Relaxed structures: CsF2

In CsF2, a fraction x of the Cs atoms was replaced by Rb. Every composition used one cell of 12 atoms with 4 of these sites, and the atoms and the lattice relaxed.

CsF2 (I4/mmm), relaxed in r2SCAN (our DFT code):
{"group": "I4/mmm", "cell": {"a": 4.178, "c": 7.27}, "sites": [["Cs", "2a", 0, 0, 0], ["F", "4e", 0, 0, 0.3598]]}

CsF2 (I4/mmm), relaxed in PBEsol (our DFT code):
{"group": "I4/mmm", "cell": {"a": 4.156, "c": 7.096}, "sites": [["Cs", "2a", 0, 0, 0], ["F", "4e", 0, 0, 0.3557]]}

CsF2 (I4/mmm), relaxed in r2SCAN+SOC (our DFT code):
{"group": "I4/mmm", "cell": {"a": 4.17, "c": 7.24}, "sites": [["Cs", "2a", 0, 0, 0], ["F", "4e", 0, 0, 0.3584]]}

CsF2 (I4/mmm), relaxed in HISS+SOC (our DFT code):
{"group": "I4/mmm", "cell": {"a": 4.218, "c": 7.06}, "sites": [["Cs", "2a", 0, 0, 0], ["F", "4e", 0, 0, 0.3549]]}

CsF2 (I4/mmm), relaxed in HSE06 (our DFT code):
{"group": "I4/mmm", "cell": {"a": 4.282, "c": 7.152}, "sites": [["Cs", "2a", 0, 0, 0], ["F", "4e", 0, 0, 0.3579]]}

CsF2 (I4/mmm), relaxed in LDA (CP2K):
{"group": "I4/mmm", "cell": {"a": 4.018, "c": 7.069}, "sites": [["Cs", "2a", 0, 0, 0], ["F", "4e", 0, 0, 0.3584]]}

Cs3RbF8 (Immm), relaxed in r2SCAN (our DFT code):
{"group": "Immm", "cell": {"a": 5.83, "b": 7.272, "c": 11.633}, "sites": [["Cs", "2c", 0, 0, 0.5], ["Cs", "4j", 0, 0.5, 0.2492], ["F", "4g", 0, 0.3617, 0], ["F", "4h", 0, 0.3611, 0.5], ["F", "8l", 0, 0.1393, 0.2424], ["Rb", "2a", 0, 0, 0]]}

Cs3RbF8 (Immm), relaxed in PBEsol (our DFT code):
{"group": "Immm", "cell": {"a": 5.81, "b": 7.096, "c": 11.596}, "sites": [["Cs", "2c", 0, 0, 0.5], ["Cs", "4j", 0, 0.5, 0.2492], ["F", "4g", 0, 0.3593, 0], ["F", "4h", 0, 0.357, 0.5], ["F", "8l", 0, 0.1436, 0.2446], ["Rb", "2a", 0, 0, 0]]}

Cs3RbF8 (Immm), relaxed in r2SCAN+SOC (our DFT code):
{"group": "Immm", "cell": {"a": 5.822, "b": 7.25, "c": 11.619}, "sites": [["Cs", "2c", 0, 0, 0.5], ["Cs", "4j", 0, 0.5, 0.2494], ["F", "4g", 0, 0.3609, 0], ["F", "4h", 0, 0.3601, 0.5], ["F", "8l", 0, 0.1405, 0.2428], ["Rb", "2a", 0, 0, 0]]}

Cs3RbF8 (Immm), relaxed in HISS+SOC (our DFT code):
{"group": "Immm", "cell": {"a": 5.911, "b": 7.081, "c": 11.793}, "sites": [["Cs", "2c", 0, 0, 0.5], ["Cs", "4j", 0, 0.5, 0.2509], ["F", "4g", 0, 0.3641, 0], ["F", "4h", 0, 0.356, 0.5], ["F", "8l", 0, 0.1447, 0.2446], ["Rb", "2a", 0, 0, 0]]}

Cs3RbF8 (Immm), relaxed in HSE06 (our DFT code):
{"group": "Immm", "cell": {"a": 5.983, "b": 7.171, "c": 11.935}, "sites": [["Cs", "2c", 0, 0, 0.5], ["Cs", "4j", 0, 0.5, 0.2499], ["F", "4g", 0, 0.3635, 0], ["F", "4h", 0, 0.3591, 0.5], ["F", "8l", 0, 0.1413, 0.2435], ["Rb", "2a", 0, 0, 0]]}

CsRbF4 (Cmmm), relaxed in r2SCAN (our DFT code):
{"group": "Cmmm", "cell": {"a": 5.738, "b": 7.277, "c": 5.74}, "sites": [["Cs", "2c", 0, 0.5, 0.5], ["F", "4i", 0, 0.3631, 0], ["F", "4j", 0, 0.1388, 0.5], ["Rb", "2a", 0, 0, 0]]}

CsRbF4 (Cmmm), relaxed in PBEsol (our DFT code):
{"group": "Cmmm", "cell": {"a": 5.731, "b": 7.106, "c": 5.737}, "sites": [["Cs", "2c", 0, 0.5, 0.5], ["F", "4i", 0, 0.3613, 0], ["F", "4j", 0, 0.1431, 0.5], ["Rb", "2a", 0, 0, 0]]}

CsRbF4 (Cmmm), relaxed in r2SCAN+SOC (our DFT code):
{"group": "Cmmm", "cell": {"a": 5.73, "b": 7.253, "c": 5.735}, "sites": [["Cs", "2c", 0, 0.5, 0.5], ["F", "4i", 0, 0.3625, 0], ["F", "4j", 0, 0.1401, 0.5], ["Rb", "2a", 0, 0, 0]]}

CsRbF4 (Cmmm), relaxed in HISS+SOC (our DFT code):
{"group": "Cmmm", "cell": {"a": 5.808, "b": 7.111, "c": 5.837}, "sites": [["Cs", "2c", 0, 0.5, 0.5], ["F", "4i", 0, 0.3647, 0], ["F", "4j", 0, 0.1442, 0.5], ["Rb", "2a", 0, 0, 0]]}

CsRbF4 (Cmmm), relaxed in HSE06 (our DFT code):
{"group": "Cmmm", "cell": {"a": 5.876, "b": 7.197, "c": 5.894}, "sites": [["Cs", "2c", 0, 0.5, 0.5], ["F", "4i", 0, 0.3648, 0], ["F", "4j", 0, 0.141, 0.5], ["Rb", "2a", 0, 0, 0]]}

CsRbF4 (Cmmm), relaxed in LDA (CP2K):
{"group": "Cmmm", "cell": {"a": 5.545, "b": 7.026, "c": 5.541}, "sites": [["Cs", "2c", 0, 0.5, 0.5], ["F", "4i", 0, 0.3607, 0], ["F", "4j", 0, 0.1411, 0.5], ["Rb", "2a", 0, 0, 0]]}

CsRb3F8 (Immm), relaxed in PBEsol (our DFT code):
{"group": "Immm", "cell": {"a": 5.652, "b": 7.151, "c": 11.267}, "sites": [["Cs", "2b", 0, 0.5, 0.5], ["F", "4g", 0, 0.1374, 0], ["F", "4h", 0, 0.1412, 0.5], ["F", "8l", 0, 0.3631, 0.243], ["Rb", "2d", 0, 0.5, 0], ["Rb", "4i", 0, 0, 0.2513]]}

CsRb3F8 (Immm), relaxed in r2SCAN+SOC (our DFT code):
{"group": "Immm", "cell": {"a": 5.635, "b": 7.299, "c": 11.232}, "sites": [["Cs", "2b", 0, 0.5, 0.5], ["F", "4g", 0, 0.1361, 0], ["F", "4h", 0, 0.1378, 0.5], ["F", "8l", 0, 0.3645, 0.2414], ["Rb", "2d", 0, 0.5, 0], ["Rb", "4i", 0, 0, 0.2512]]}

CsRb3F8 (Immm), relaxed in HISS+SOC (our DFT code):
{"group": "Immm", "cell": {"a": 5.734, "b": 7.179, "c": 11.416}, "sites": [["Cs", "2b", 0, 0.5, 0.5], ["F", "4g", 0, 0.1336, 0], ["F", "4h", 0, 0.1422, 0.5], ["F", "8l", 0, 0.3657, 0.2423], ["Rb", "2d", 0, 0.5, 0], ["Rb", "4i", 0, 0, 0.2534]]}

CsRb3F8 (Immm), relaxed in HSE06 (our DFT code):
{"group": "Immm", "cell": {"a": 5.781, "b": 7.287, "c": 11.513}, "sites": [["Cs", "2b", 0, 0.5, 0.5], ["F", "4g", 0, 0.1327, 0], ["F", "4h", 0, 0.1392, 0.5], ["F", "8l", 0, 0.3666, 0.2412], ["Rb", "2d", 0, 0.5, 0], ["Rb", "4i", 0, 0, 0.2532]]}

RbF2 (I4/mmm), relaxed in r2SCAN (our DFT code):
{"group": "I4/mmm", "cell": {"a": 3.894, "c": 7.4}, "sites": [["F", "4e", 0, 0, 0.367], ["Rb", "2a", 0, 0, 0]]}

RbF2 (I4/mmm), relaxed in PBEsol (our DFT code):
{"group": "I4/mmm", "cell": {"a": 3.912, "c": 7.25}, "sites": [["F", "4e", 0, 0, 0.3655], ["Rb", "2a", 0, 0, 0]]}

RbF2 (I4/mmm), relaxed in r2SCAN+SOC (our DFT code):
{"group": "I4/mmm", "cell": {"a": 3.895, "c": 7.373}, "sites": [["F", "4e", 0, 0, 0.3665], ["Rb", "2a", 0, 0, 0]]}

RbF2 (I4/mmm), relaxed in HISS+SOC (our DFT code):
{"group": "I4/mmm", "cell": {"a": 3.95, "c": 7.346}, "sites": [["F", "4e", 0, 0, 0.3689], ["Rb", "2a", 0, 0, 0]]}

RbF2 (I4/mmm), relaxed in HSE06 (our DFT code):
{"group": "I4/mmm", "cell": {"a": 3.967, "c": 7.507}, "sites": [["F", "4e", 0, 0, 0.3704], ["Rb", "2a", 0, 0, 0]]}

RbF2 (I4/mmm), relaxed in LDA (CP2K):
{"group": "I4/mmm", "cell": {"a": 3.792, "c": 7.017}, "sites": [["F", "4e", 0, 0, 0.363], ["Rb", "2a", 0, 0, 0]]}
